Orthorhombic YMnGe from first principles

The starting structure is Materials Project mp-19797.

VASP relaxed the atoms and the lattice in PBE, with PBE PAW potentials (Mn_pv, Ge_d, Y_sv), a 520 eV cutoff, Gaussian smearing of 0.1 eV and 4×7×3 k-points along the computed cell's own vectors. The spins are collinear and spin–orbit coupling is left out, so no moment has an orbital part. An atom's moment is the part within a sphere round it, so the atoms' moments needn't add up to the cell's. In a test, such moments on V to Ni lay typically 0.2 to 0.4 μB from measured ordered moments. In a test, a search of spin orders like the one below ended with antiparallel spins for three in four known antiferromagnets, and with parallel ones for seven in eight ferromagnets.

Computing times, on virtual CPUs of a shared Intel Xeon server
Method | k-points | Work | Runs | Total CPU time
PBE (VASP) | 4×7×3 | 1 cell of 12 atoms, relaxed | 9 | 8.6 h
A total includes any relaxation, mostly from another method's geometry, and further runs for band edges, spin states, other properties or references, whose cells and meshes can differ.

The PBE formation energy is against the pure elements, each relaxed by the same method, and has no fitted corrections. In a test on known compounds, such values lay typically 0.05 eV per atom from measured enthalpies, and over 0.18 in one case of ten. It doesn't show whether the crystal is stable against other compounds.

The crystal is orthorhombic (Pnma). Its 12-atom cell in POSCAR format:
YMnGe
1.0
7.0399 0 0
0 4.1439 0
0 0 7.9755
Mn Ge Y
4 4 4
Direct
0.3595 0.75 0.56
0.1405 0.25 0.06
0.8595 0.75 0.94
0.6405 0.25 0.44
0.2779 0.25 0.3832
0.2221 0.75 0.8832
0.7779 0.25 0.1168
0.7221 0.75 0.6168
0.518 0.25 0.8161
0.482 0.75 0.1839
0.018 0.25 0.6839
0.982 0.75 0.3161

Spin moments in μB, in the same order of atoms:
PBE: 3.24 −3.24 3.24 −3.24 0.00 0.00 0.00 0.00 −0.08 0.08 −0.08 0.08

Net spin moment of the 12-atom cell: PBE gives 0.00 μB
Formation energy: PBE gives −0.542 eV/atom
Volume: PBE gives 19.39 Å³ per atom

In PBE the state given has antiparallel spins that cancel, and no gap or one of under 0.1 eV. Its spins started with sizes of 4 μB on Mn. The crystal was first relaxed from a start with parallel spins, and two other patterns of signs were then tried at that geometry. The lower lay 120 meV per atom of Mn below the first state, so it was relaxed in its turn and is the one given. The first had parallel spins, with a net moment of 11.12 μB for this cell. An order that wasn't tried may lie lower. The relaxation kept the symmetry of the atoms and their starting spins. Any distortions of under 0.02 Å were then averaged out.

The measured lattice constant a is 7.043 Å (Klosek et al., 2003), while PBE gives 7.040 Å. The measured lattice constant b is 4.107 Å (Klosek et al., 2003), while PBE gives 4.144 Å. The measured lattice constant c is 8.17 Å (Klosek et al., 2003), while PBE gives 7.975 Å.